Computed properties of Ca2SO (P4/mmm)

This crystal was modelled from BaO (Fm-3m) by replacing 50% of the O by S in an ordered pattern, then replacing Ba by Ca.

Structure relaxed by r2SCAN in the program VASP. Also run on that structure: the hybrid HSE06@PBE (GPAW). Relaxed separately: PBEsol (Quantum ESPRESSO) and the machine-learned potential SevenNet-0.

Computing times, on virtual CPUs of a shared server
Method | k-points | One run
r2SCAN (VASP) | 10×10×7 | not given
r2SCAN (GPAW) | 10×10×7 | 78 s on 8 CPUs
PBEsol (Quantum ESPRESSO) | 10×10×7 | not given
r2SCAN+rVV10 (VASP) | 10×10×7 | not given
HSE06@PBE (GPAW) | 6×6×4 | 6 min on 2 CPUs
SevenNet-0 | n/a | under 1 s on 1 CPU
One run is the wall time to compute the 4-atom cell from scratch, at fixed geometry with those k-points, plus any analysis of its bands, orbitals and charges, which differs between methods.

A machine-learned potential finds that this structure, once disturbed, distorts and gains at least 53 meV per atom. The formation energy's elemental references include the S8 molecule.

The crystal is tetragonal, P4/mmm (No. 123), with a = 3.775 Å, c = 5.344 Å. Its sites are S 1b (0, 0, 1/2); O 1c (1/2, 1/2, 0); Ca 1a (0, 0, 0), 1d (1/2, 1/2, 1/2).

At 0 K, PBEsol finds it unstable, with imaginary vibration at the zone centre (down to 158i cm⁻¹).

Band gap (eV): r2SCAN gives 2.75, HSE06@PBE gives 3.95, PBEsol gives 2.19
Formation energy (eV/atom): r2SCAN gives −2.558, PBEsol gives −2.368, SevenNet-0 gives −2.316
Volume per atom (Å³): r2SCAN gives 19.04, PBEsol gives 18.42, SevenNet-0 gives 19.24
Bulk modulus (GPa): PBEsol gives 76, SevenNet-0 gives 67
Harmonic-mean electron mass (m_e): r2SCAN gives 0.421, PBEsol gives 0.392
Harmonic-mean hole mass (m_e): r2SCAN gives 0.80, PBEsol gives 0.68
Shear modulus (GPa): PBEsol gives 53, SevenNet-0 gives 45
Debye temperature from elasticity (K): PBEsol gives 535, SevenNet-0 gives 497
Highest TO phonon at Γ (cm⁻¹): PBEsol gives 366, SevenNet-0 gives 325

In r2SCAN the gap is direct; the valence edge is mainly O p; the conduction edge is mainly Ca d.